La6In8GaGe (I4/m)

La6In8GaGe was built from La3In4Ge (I4/mcm) by replacing 50% of the Ge by Ga in an ordered pattern.

PBEsol: plane-wave DFT (Quantum ESPRESSO), gave the structure
PET-OMAD-S: machine-learned potential, relaxed for itself

Computing times, on virtual CPUs of a shared server
Method | k-points | One run
PBEsol (Quantum ESPRESSO) | 5×5×5 | 6.1 min on 16 CPUs
PET-OMAD-S | n/a | under 1 s on 1 CPU
One run is the wall time to compute the 16-atom cell from scratch, at fixed geometry with those k-points, plus any analysis of its bands, orbitals and charges, which differs between methods.

The density of states is a broadened average over interpolated bands, and can be 20% or more from the value at the Fermi level itself.

Property | PBEsol | PET-OMAD-S
Formation energy (eV/atom) | −0.611 | −0.567
Volume per atom (Å³) | 27.46 | 27.46
Density of states within 0.4 eV of E_F (states/eV per atom) | 0.63 | n/a

It has no band gap in PBEsol, and the states at the Fermi level are mainly La d and In p. PBEsol in the program GPAW has no result, as it didn't converge within the allowed steps. PBE in the program GPAW has no result, as it didn't converge within the allowed steps.

At 0 K, PET-OMAD-S finds it unstable against strain. Its PBEsol energy of mixing from La3In4Ge and La3In4Ga in the I4/mcm structure is −9 meV/atom.

The crystal is tetragonal (I4/m). Its primitive cell in fractional coordinates:
a, b, c = 8.529, 8.529, 8.529 Å; α, β, γ = 119.91°, 119.91°, 90.15°
Ga 0.5 0.5 0
Ge 0 0 0
In 0.4553 0.9661 0.7871
In 0.179 0.6682 0.2129
In 0.9661 0.179 0.5108
In 0.6682 0.4553 0.4892
In 0.5447 0.0339 0.2129
In 0.821 0.3318 0.7871
In 0.0339 0.821 0.4892
In 0.3318 0.5447 0.5108
La 0.2436 0.2436 0
La 0.7564 0.7564 0
La 0.8447 0.3296 0.1743
La 0.1553 0.6704 0.8257
La 0.3296 0.1553 0.4848
La 0.6704 0.8447 0.5152